Cubic LiTaOsSn from first principles

This crystal was derived from LiNbOsSn (F-43m) by replacing Nb by Ta.

Method
Structure relaxed by PBEsol in the program GPAW. Relaxed separately: the hybrid HSE06 (VASP), the machine-learned potential PET-OMAD-S and r2SCAN (GPAW).

Computing times, on virtual CPUs of a shared Intel Xeon server
Method | k-points | One run
PBEsol (GPAW) | 8×8×8 | 25 s on 2 CPUs
r2SCAN (GPAW) | 8×8×8 | 63 s on 2 CPUs
MS0 (VASP) | 8×8×8 | not given
r2SCANh (VASP) | 4×4×4 | not given
HSE06 (VASP) | 4×4×4 | not given
RPA@r2SCAN (VASP) | n/a | not given
PET-OMAD-S | n/a | under 1 s on 1 CPU
One run is the wall time to compute the 4-atom cell from scratch, at fixed geometry with those k-points, plus any analysis of its bands, orbitals and charges, which differs between methods. Semilocal runs correct the energies, forces and stresses of r2SCANh (VASP) and HSE06 (VASP) for a coarse k-mesh, and a single run's time leaves them out. The RPA's time for a cell covers about twenty starts of its program, on the primitive cell and several k-meshes, which count as one run.

Spin-orbit coupling is left out of the properties listed below, though the crystal holds Os. The HSE06 k-mesh is coarse, which can put its gap about 0.05 eV off.

Structure
The crystal is cubic, F-43m (No. 216), with a = 6.292 Å. Its sites are Li 4a (0, 0, 0); Ta 4c (1/4, 1/4, 1/4); Sn 4d (1/4, 1/4, 3/4); Os 4b (0, 0, 1/2).

Properties
Property | Method and value
Band gap (eV) | PBEsol gives 0.59, HSE06 gives 1.23, r2SCAN gives 0.84
Formation energy (eV/atom) | PBEsol gives −0.292, HSE06 gives −0.433, PET-OMAD-S gives −0.255, r2SCAN gives −0.334
Volume per atom (Å³) | PBEsol gives 15.57, HSE06 gives 15.60, PET-OMAD-S gives 15.54, r2SCAN gives 15.79
Bulk modulus (GPa) | PBEsol gives 189, PET-OMAD-S gives 179, r2SCAN gives 186
Harmonic-mean electron mass (m_e) | PBEsol gives 0.414, HSE06 gives 0.422, r2SCAN gives 0.422
Harmonic-mean hole mass (m_e) | PBEsol gives 0.50, HSE06 gives 0.46, r2SCAN gives 0.49
Shear modulus (GPa) | PBEsol gives 88, PET-OMAD-S gives 69, r2SCAN gives 87

In PBEsol the gap is indirect; the valence edge is mainly Os d and Ta d; the conduction edge is mainly Ta d.

Stability
At 0 K, PBEsol finds no imaginary vibration at the zone centre. The RPA's numerical error is about 5 meV per atom in a crystal with a clear gap and 15 in one without, or at times three times that, so it doesn't resolve smaller differences. In RPA@r2SCAN (VASP), at the PBEsol geometry and so with some strain energy, this crystal's formation energy from the elements is −0.351 eV/atom.